Relaxed structures: AgAlSe2

One point defect at a time was put into AgAlSe2: Ag vacancy; Se interstitial. The perfect cell has 32 atoms. Its lattice was held, and the atoms relaxed.

A neutral Ag vacancy in AgAlSe2 (I-42d), 32-atom cell, relaxed in PBEsol (VASP):
{"group": "I-4", "cell": {"a": 8.355, "c": 22.073}, "sites": [["Ag", "2b", 0, 0, 0.5], ["Ag", "2c", 0, 0.5, 0.25], ["Ag", "2d", 0, 0.5, 0.75], ["Ag", "8g", 0.2371, 0.2481, 0.12], ["Al", "4e", 0, 0, 0.2509], ["Al", "4f", 0, 0.5, 0.0037], ["Al", "8g", 0.2454, 0.7486, 0.1229], ["Se", "8g", 0.0113, 0.2365, 0.3141], ["Se", "8g", 0.0127, 0.7335, 0.5627], ["Se", "8g", 0.014, 0.2349, 0.8129], ["Se", "8g", 0.0216, 0.751, 0.0555]]}

A neutral Se interstitial in AgAlSe2 (I-42d), 32-atom cell, relaxed in PBEsol (VASP):
33
Lattice="5.9079 -5.9079 0 5.9079 5.9079 0 0 5.9079 11.0364" pbc="T T T"
Se 5.083 -4.142 0.67
Se 7.76 -1.384 1.181
Se 7.799 4.309 1.279
Se 4.366 1.452 1.363
Al 3.055 -0.042 2.708
Se 9.727 1.789 2.701
Ag 6.069 3.002 2.677
Ag 6.259 -2.502 2.926
Al 8.812 -0.323 3.032
Se 1.392 1.185 3.909
Se 7.131 1.043 4.141
Se 4.358 -1.329 4.258
Se 4.428 4.24 4.274
Ag 8.718 2.664 5.35
Al 5.906 5.785 5.375
Ag 2.804 2.575 5.541
Al 5.78 -0.083 5.706
Se 7.304 4.372 6.736
Se 4.748 7.402 6.703
Se 1.353 4.333 6.849
Se 4.568 1.423 7.073
Ag 2.88 6.121 7.916
Al 5.947 3.042 8.185
Al 6.013 8.755 8.239
Ag 8.735 5.81 8.323
Se 4.409 4.472 9.321
Se 7.434 1.696 9.529
Se 10.369 4.144 9.516
Se 7.448 7.542 9.719
Ag 0.32 5.528 10.737
Al 3.243 2.982 10.795
Ag 5.871 5.807 10.952
Al 3.06 8.765 10.973
